Relaxed structures: Li11CuNb4S16

A second Cu atom was put on Li sites at different distances from the first, in Cu-doped Li3NbS4. All runs used one cell of 32 atoms, in which the atoms and the lattice relaxed.

Li11CuNb4S16 (I-42m), relaxed in r2SCAN:
{"group": "I-42m", "cell": {"a": 12.126, "c": 11.778}, "sites": [["Cu", "2a", 0, 0, 0], ["Li", "2b", 0, 0, 0.5], ["Li", "4c", 0, 0.5, 0], ["Li", "16j", 0.0001, 0.2498, 0.759], ["Nb", "4d", 0, 0.5, 0.25], ["Nb", "4e", 0, 0, 0.2369], ["S", "8i", 0.1078, 0.1078, 0.6505], ["S", "8i", 0.108, 0.108, 0.1231], ["S", "16j", 0.1061, 0.3888, 0.3603]]}

Li11CuNb4S16 (I-42m), relaxed in PBEsol:
{"group": "I-42m", "cell": {"a": 12.031, "c": 11.678}, "sites": [["Cu", "2a", 0, 0, 0], ["Li", "2b", 0, 0, 0.5], ["Li", "4c", 0, 0.5, 0], ["Li", "16j", 0.0001, 0.2498, 0.2402], ["Nb", "4d", 0, 0.5, 0.25], ["Nb", "4e", 0, 0, 0.2365], ["S", "8i", 0.1083, 0.1083, 0.1214], ["S", "8i", 0.1084, 0.1084, 0.6503], ["S", "16j", 0.1064, 0.3879, 0.3609]]}

Li11CuNb4S16 (I-42m), relaxed in r2SCAN+D3(BJ):
{"group": "I-42m", "cell": {"a": 11.913, "c": 11.61}, "sites": [["Cu", "2a", 0, 0, 0], ["Li", "2b", 0, 0, 0.5], ["Li", "4c", 0, 0.5, 0], ["Li", "16j", 0.0004, 0.2498, 0.2415], ["Nb", "4d", 0, 0.5, 0.25], ["Nb", "4e", 0, 0, 0.2384], ["S", "8i", 0.1097, 0.1097, 0.6477], ["S", "8i", 0.11, 0.11, 0.123], ["S", "16j", 0.1081, 0.387, 0.3618]]}

Li5CuNb2S8 (P1), close pair, relaxed in r2SCAN:
32
Lattice="6.0614 5.855 5.8446 -6.0522 5.9169 -5.9179 -6.0706 -5.9259 5.9275" pbc="T T T"
Nb -6.041 5.775 -5.776
S -7.318 4.424 -4.425
S -4.734 7.103 -4.448
Cu -6.026 5.799 -2.985
S -4.712 4.566 -1.497
S -7.436 1.263 -1.261
S -1.292 7.435 -1.307
S -1.312 1.17 -1.17
Nb -6.067 5.867 -0.194
Li -6.033 2.93 -0.111
Li -3.034 5.991 -0.135
Nb -6.061 -0.015 0.015
Nb -0.006 6.048 -0.022
Cu 0.036 8.839 0.044
Li -9.093 -0.104 0.105
Li -3.023 -0.12 0.12
Li -0.01 2.952 0.075
S -7.331 -1.346 1.346
S -4.737 1.321 1.289
S -1.347 4.739 1.265
S 1.35 7.352 1.278
Li -6.07 5.773 2.902
Li 0.028 5.968 2.915
Li -6.089 0.105 2.962
S -1.302 1.233 4.336
S 1.324 4.567 4.523
S -4.802 -1.233 4.598
S -4.743 4.377 4.668
Li -0.029 2.893 5.738
Li -3.043 0.063 5.782
S -1.355 -1.336 7.035
S 1.26 1.259 7.078

Li5CuNb2S8 (P1), close pair, relaxed in PBEsol:
32
Lattice="6.0116 5.7991 5.783 -5.9976 5.8691 -5.8692 -6.0272 -5.8829 5.8853" pbc="T T T"
Nb -5.986 5.726 -5.726
S -4.684 7.043 -4.392
Cu -5.978 5.742 -2.965
S -4.671 4.511 -1.509
S -1.284 7.393 -1.306
S -7.397 1.247 -1.243
S -1.304 1.167 -1.166
Nb -6.019 5.809 -0.204
Li -3.01 5.934 -0.159
Li -5.984 2.898 -0.118
Nb -6.01 -0.021 0.022
Nb -0.006 6.003 -0.025
Cu 0.035 8.764 0.038
Li -9.019 -0.124 0.126
Li 0 2.928 0.08
S -4.689 1.319 1.284
S -1.346 4.697 1.256
S 1.342 7.309 1.271
S -1.246 10.175 1.405
Li -6.037 0.111 2.943
Li -6.011 5.71 2.871
Li 0.025 5.925 2.886
S -1.3 1.217 4.273
S 1.321 4.518 4.462
S -4.76 -1.232 4.558
S -4.699 4.31 4.624
Li -3.025 0.073 5.736
Li -0.026 2.857 5.667
Li 3.016 5.675 5.906
S -1.359 -1.339 6.975
S 1.253 1.245 7.013
S -1.251 4.443 7.138

Li5CuNb2S8 (P1), close pair, relaxed in r2SCAN+D3(BJ):
32
Lattice="5.9483 5.7732 5.7598 -5.9365 5.8214 -5.8221 -5.9606 -5.8331 5.8348" pbc="T T T"
Nb -5.928 5.699 -5.7
S -4.619 7.028 -4.374
S -7.207 4.348 -4.349
Cu -5.914 5.72 -2.933
S -4.596 4.48 -1.472
S -7.312 1.265 -1.263
S -1.295 7.322 -1.304
S -1.316 1.185 -1.185
Nb -5.954 5.778 -0.167
Li -5.909 2.884 -0.098
Li -2.978 5.889 -0.125
Nb -5.946 -0.017 0.017
Nb -0.006 5.939 -0.018
Cu 0.036 8.706 0.039
Li -8.924 -0.088 0.09
Li -0.004 2.906 0.072
S -7.225 -1.343 1.343
S -4.622 1.314 1.295
S -1.343 4.634 1.274
S 1.353 7.245 1.279
Li -5.985 0.096 2.919
Li -5.951 5.692 2.866
Li 0.038 5.874 2.876
S -1.308 1.241 4.272
S 1.325 4.479 4.444
S -4.692 -1.247 4.51
S -4.631 4.314 4.566
Li -2.99 0.063 5.707
Li -0.038 2.854 5.663
Li 2.984 5.65 5.882
S -1.354 -1.334 6.963
S 1.256 1.265 7.007

Li5CuNb2S8 (P-4m2), far pair, relaxed in r2SCAN:
{"group": "P-4m2", "cell": {"a": 8.571, "c": 5.682}, "sites": [["Cu", "1d", 0, 0, 0.5], ["Li", "1c", 0.5, 0.5, 0.5], ["Li", "4h", 0.2493, 0.2493, 0], ["Nb", "1a", 0, 0, 0], ["Nb", "1b", 0.5, 0.5, 0], ["S", "4j", 0, 0.2147, 0.2394], ["S", "4k", 0.2812, 0.5, 0.7745]]}

Li5CuNb2S8 (P-4m2), far pair, relaxed in PBEsol:
{"group": "P-4m2", "cell": {"a": 8.504, "c": 5.62}, "sites": [["Cu", "1d", 0, 0, 0.5], ["Li", "1c", 0.5, 0.5, 0.5], ["Li", "4h", 0.2492, 0.7508, 0], ["Nb", "1a", 0, 0, 0], ["Nb", "1b", 0.5, 0.5, 0], ["S", "4j", 0, 0.2154, 0.2426], ["S", "4k", 0.2799, 0.5, 0.7729]]}

Li5CuNb2S8 (P-4m2), far pair, relaxed in r2SCAN+D3(BJ):
{"group": "P-4m2", "cell": {"a": 8.412, "c": 5.62}, "sites": [["Cu", "1d", 0, 0, 0.5], ["Li", "1c", 0.5, 0.5, 0.5], ["Li", "4h", 0.2493, 0.2493, 0], ["Nb", "1a", 0, 0, 0], ["Nb", "1b", 0.5, 0.5, 0], ["S", "4j", 0, 0.2191, 0.2413], ["S", "4k", 0.2772, 0.5, 0.772]]}
